Relaxed structures: Mo3Si5C8

The amount of P in Mo3Si5C8 was varied, by putting it in place of one Si atom (site 4 of 5) in cells of 64 and 16 atoms. In each cell the atoms and the lattice relaxed.

Mo3Si5C8 (R3m), relaxed in PBEsol:
{"group": "R3m", "cell": {"a": 3.089, "c": 64.999}, "sites": [["C", "3a", 0, 0, 0.0988], ["C", "3a", 0, 0, 0.2611], ["C", "3a", 0, 0, 0.3466], ["C", "3a", 0, 0, 0.4707], ["C", "3a", 0, 0, 0.5481], ["C", "3a", 0, 0, 0.7184], ["C", "3a", 0, 0, 0.8427], ["C", "3a", 0, 0, 0.9664], ["Mo", "3a", 0, 0, 0.5804], ["Mo", "3a", 0, 0, 0.7511], ["Mo", "3a", 0, 0, 0.9989], ["Si", "3a", 0, 0, 0.1281], ["Si", "3a", 0, 0, 0.291], ["Si", "3a", 0, 0, 0.3766], ["Si", "3a", 0, 0, 0.5001], ["Si", "3a", 0, 0, 0.8722]]}

Mo3Si5C8 (R3m), relaxed in HSE12:
{"group": "R3m", "cell": {"a": 3.084, "c": 64.84}, "sites": [["C", "3a", 0, 0, 0.0337], ["C", "3a", 0, 0, 0.1574], ["C", "3a", 0, 0, 0.2817], ["C", "3a", 0, 0, 0.452], ["C", "3a", 0, 0, 0.5293], ["C", "3a", 0, 0, 0.6536], ["C", "3a", 0, 0, 0.7392], ["C", "3a", 0, 0, 0.9013], ["Mo", "3a", 0, 0, 0.0009], ["Mo", "3a", 0, 0, 0.2487], ["Mo", "3a", 0, 0, 0.4195], ["Si", "3a", 0, 0, 0.1278], ["Si", "3a", 0, 0, 0.4999], ["Si", "3a", 0, 0, 0.6233], ["Si", "3a", 0, 0, 0.7088], ["Si", "3a", 0, 0, 0.8718]]}

Mo3Si5C8 (R3m), relaxed in HSE06:
{"group": "R3m", "cell": {"a": 3.088, "c": 64.925}, "sites": [["C", "3a", 0, 0, 0.0337], ["C", "3a", 0, 0, 0.1574], ["C", "3a", 0, 0, 0.2817], ["C", "3a", 0, 0, 0.452], ["C", "3a", 0, 0, 0.5293], ["C", "3a", 0, 0, 0.6536], ["C", "3a", 0, 0, 0.7392], ["C", "3a", 0, 0, 0.9013], ["Mo", "3a", 0, 0, 0.0009], ["Mo", "3a", 0, 0, 0.2487], ["Mo", "3a", 0, 0, 0.4195], ["Si", "3a", 0, 0, 0.1278], ["Si", "3a", 0, 0, 0.4999], ["Si", "3a", 0, 0, 0.6233], ["Si", "3a", 0, 0, 0.7089], ["Si", "3a", 0, 0, 0.8718]]}

P substituting for Si (site 4 of 5) in Mo3Si5C8 (R3m), 5% P, relaxed in r2SCAN:
{"group": "R3m", "cell": {"a": 6.181, "c": 65.31}, "sites": [["C", "3a", 0, 0, 0.0339], ["C", "3a", 0, 0, 0.1574], ["C", "3a", 0, 0, 0.2816], ["C", "3a", 0, 0, 0.4525], ["C", "3a", 0, 0, 0.5292], ["C", "3a", 0, 0, 0.6529], ["C", "3a", 0, 0, 0.7373], ["C", "3a", 0, 0, 0.9009], ["C", "9b", 0, 0.5, 0.1575], ["C", "9b", 0.0003, 0.5002, 0.9009], ["C", "9b", 0.0009, 0.5005, 0.4522], ["C", "9b", 0.0012, 0.5006, 0.6531], ["C", "9b", 0.1667, 0.3334, 0.8625], ["C", "9b", 0.1668, 0.3335, 0.6148], ["C", "9b", 0.1687, 0.3373, 0.0726], ["C", "9b", 0.171, 0.342, 0.3675], ["Mo", "3a", 0, 0, 0.001], ["Mo", "3a", 0, 0, 0.2487], ["Mo", "3a", 0, 0, 0.4202], ["Mo", "9b", 0.0002, 0.5001, 0.2486], ["Mo", "9b", 0.0002, 0.5001, 0.0007], ["Mo", "9b", 0.0037, 0.5018, 0.4196], ["P", "3a", 0, 0, 0.7095], ["Si", "3a", 0, 0, 0.1279], ["Si", "3a", 0, 0, 0.5], ["Si", "3a", 0, 0, 0.6231], ["Si", "3a", 0, 0, 0.8718], ["Si", "9b", 0.0001, 0.5001, 0.6232], ["Si", "9b", 0.0035, 0.5017, 0.7096], ["Si", "9b", "1/6", "1/3", 0.2051], ["Si", "9b", 0.1667, 0.3334, 0.8333], ["Si", "9b", 0.1673, 0.3346, 0.4614]]}

P substituting for Si (site 4 of 5) in Mo3Si5C8 (R3m), 5% P, relaxed in PBEsol:
{"group": "R3m", "cell": {"a": 6.157, "c": 65.204}, "sites": [["C", "3a", 0, 0, 0.0337], ["C", "3a", 0, 0, 0.1573], ["C", "3a", 0, 0, 0.2814], ["C", "3a", 0, 0, 0.4522], ["C", "3a", 0, 0, 0.5292], ["C", "3a", 0, 0, 0.6529], ["C", "3a", 0, 0, 0.7372], ["C", "3a", 0, 0, 0.9011], ["C", "9b", 0, 0.5, 0.1574], ["C", "9b", 0.0003, 0.5001, 0.901], ["C", "9b", 0.0007, 0.5003, 0.6532], ["C", "9b", 0.0009, 0.5005, 0.452], ["C", "9b", 0.1667, 0.3334, 0.8626], ["C", "9b", 0.1668, 0.3335, 0.6147], ["C", "9b", 0.1682, 0.3363, 0.0725], ["C", "9b", 0.1714, 0.3427, 0.3673], ["Mo", "3a", 0, 0, 0.0011], ["Mo", "3a", 0, 0, 0.2489], ["Mo", "3a", 0, 0, 0.4202], ["Mo", "9b", 0, 0.5, 0.0009], ["Mo", "9b", 0.0001, 0.5001, 0.2488], ["Mo", "9b", 0.0039, 0.5019, 0.4197], ["P", "3a", 0, 0, 0.7095], ["Si", "3a", 0, 0, 0.1278], ["Si", "3a", 0, 0, 0.5], ["Si", "3a", 0, 0, 0.6232], ["Si", "3a", 0, 0, 0.8719], ["Si", "9b", 0, 0.5, 0.6233], ["Si", "9b", 0.0032, 0.5016, 0.7095], ["Si", "9b", 0.1667, 0.3333, 0.2052], ["Si", "9b", 0.1667, 0.3334, 0.8333], ["Si", "9b", 0.1672, 0.3344, 0.4613]]}

P substituting for Si (site 4 of 5) in Mo3Si5C8 (R3m), 20% P, relaxed in r2SCAN:
16
Lattice="-3.0638 0 0 1.5319 -2.6533 0 1.5319 0.8844 21.9476" pbc="T T T"
C -1.532 -0.884 0.937
Si -1.532 -0.884 2.884
C 0 -1.769 3.436
Mo 0 -1.769 5.586
C 0 0 6.539
Si 0 0 8.446
C -1.532 -0.884 9.049
Si -1.532 -0.884 10.966
C 0 -1.769 11.561
Si 0 -1.769 13.495
C 1.532 -0.884 14.08
Mo 1.532 -0.884 16.206
C 0 0 17.291
P 0 0 19.027
C 0 -1.769 19.714
Mo 0 -1.769 21.917

P substituting for Si (site 4 of 5) in Mo3Si5C8 (R3m), 20% P, relaxed in PBEsol:
16
Lattice="-3.0512 0 0 1.5256 -2.6424 0 1.5256 0.8808 21.9072" pbc="T T T"
C -1.526 -0.881 0.931
Si -1.526 -0.881 2.87
C 0 -1.762 3.436
Mo 0 -1.762 5.561
C 0 0 6.522
Si 0 0 8.426
C -1.526 -0.881 9.035
Si -1.526 -0.881 10.947
C 0 -1.762 11.549
Si 0 -1.762 13.477
C 1.526 -0.881 14.073
Mo 1.526 -0.881 16.177
C 0 0 17.256
P 0 0 18.999
C 0 -1.762 19.68
Mo 0 -1.762 21.861

P substituting for Si (site 4 of 5) in Mo3Si5C8 (R3m), 20% P, relaxed in HSE12:
16
Lattice="-3.0458 0 0 1.5229 -2.6377 0 1.5229 0.8792 21.8429" pbc="T T T"
C -1.523 -0.879 0.911
Si -1.523 -0.879 2.873
C 0 -1.758 3.417
Mo 0 -1.758 5.558
C 0 0 6.494
Si 0 0 8.412
C -1.523 -0.879 9.005
Si 1.523 -0.879 10.923
C 0 -1.758 11.511
Si 0 -1.758 13.441
C 1.523 -0.879 14.025
Mo 1.523 -0.879 16.134
C 0 0 17.209
P 0 0 18.937
C 0 -1.758 19.615
Mo 0 -1.758 21.806

P substituting for Si (site 4 of 5) in Mo3Si5C8 (R3m), 20% P, relaxed in HSE06:
16
Lattice="-3.0506 0 0 1.5253 -2.6419 0 1.5253 0.8806 21.8714" pbc="T T T"
C -1.525 -0.881 0.915
Si -1.525 -0.881 2.875
C 0 -1.761 3.423
Mo 0 -1.761 5.564
C 0 0 6.504
Si 0 0 8.42
C -1.525 -0.881 9.017
Si 1.525 -0.881 10.935
C 0 -1.761 11.526
Si 0 -1.761 13.458
C 1.525 -0.881 14.045
Mo 1.525 -0.881 16.155
C 0 0 17.23
P 0 0 18.962
C 0 -1.761 19.643
Mo 0 -1.761 21.833
